Relaxed structures: RhCo3Ni2

Biaxial strain was applied to RhCo3Ni2 in the (001) plane. Positive strain is tensile. Indices refer to the conventional cell of the ordered crystal (Amm2). On the hexagonal axes of the simpler crystal in which Co and Ni aren't told apart, (001) is of the type {11-20}. The atoms and the rest of the lattice relaxed, so that the only stress is the imposed one.

RhCo3Ni2 (Amm2), spin-polarized, relaxed in PBEsol (VASP):
{"group": "Amm2", "cell": {"a": 4.037, "b": 7.546, "c": 4.344}, "sites": [["Co", "2b", 0.5, 0, 0.6793], ["Co", "4d", 0, 0.1669, 0.8327], ["Ni", "4e", 0.5, 0.1722, 0.1621], ["Rh", "2a", 0, 0, 0.3312]]}

RhCo3Ni2 (Amm2), -2.4% biaxial strain in the (001) plane, spin-polarized, relaxed in PBEsol (VASP):
{"group": "Amm2", "cell": {"a": 3.941, "b": 7.365, "c": 4.439}, "sites": [["Co", "2b", 0.5, 0, 0.3217], ["Co", "4d", 0, 0.1654, 0.1636], ["Ni", "4e", 0.5, 0.1727, 0.844], ["Rh", "2a", 0, 0, 0.6632]]}

RhCo3Ni2 (Amm2), -1.2% biaxial strain in the (001) plane, spin-polarized, relaxed in PBEsol (VASP):
{"group": "Amm2", "cell": {"a": 3.989, "b": 7.456, "c": 4.39}, "sites": [["Co", "2b", 0.5, 0, 0.3213], ["Co", "4d", 0, 0.1661, 0.1655], ["Ni", "4e", 0.5, 0.1725, 0.8408], ["Rh", "2a", 0, 0, 0.6661]]}

RhCo3Ni2 (Amm2), +1.2% biaxial strain in the (001) plane, spin-polarized, relaxed in PBEsol (VASP):
{"group": "Amm2", "cell": {"a": 4.086, "b": 7.637, "c": 4.302}, "sites": [["Co", "2b", 0.5, 0, 0.6802], ["Co", "4d", 0, 0.1678, 0.8308], ["Ni", "4e", 0.5, 0.1719, 0.1649], ["Rh", "2a", 0, 0, 0.3285]]}

RhCo3Ni2 (Amm2), +2.4% biaxial strain in the (001) plane, spin-polarized, relaxed in PBEsol (VASP):
{"group": "Amm2", "cell": {"a": 4.134, "b": 7.727, "c": 4.262}, "sites": [["Co", "2b", 0.5, 0, 0.6811], ["Co", "4d", 0, 0.1687, 0.8289], ["Ni", "4e", 0.5, 0.1715, 0.1675], ["Rh", "2a", 0, 0, 0.326]]}

RhCo3Ni2 (Amm2), +2.4% biaxial strain in the (001) plane, other dimensions held, spin-polarized, relaxed in PBEsol (VASP):
{"group": "Amm2", "cell": {"a": 4.134, "b": 7.727, "c": 4.344}, "sites": [["Co", "2b", 0.5, 0, 0.6799], ["Co", "4d", 0, 0.1679, 0.8307], ["Ni", "4e", 0.5, 0.1717, 0.1652], ["Rh", "2a", 0, 0, 0.3282]]}
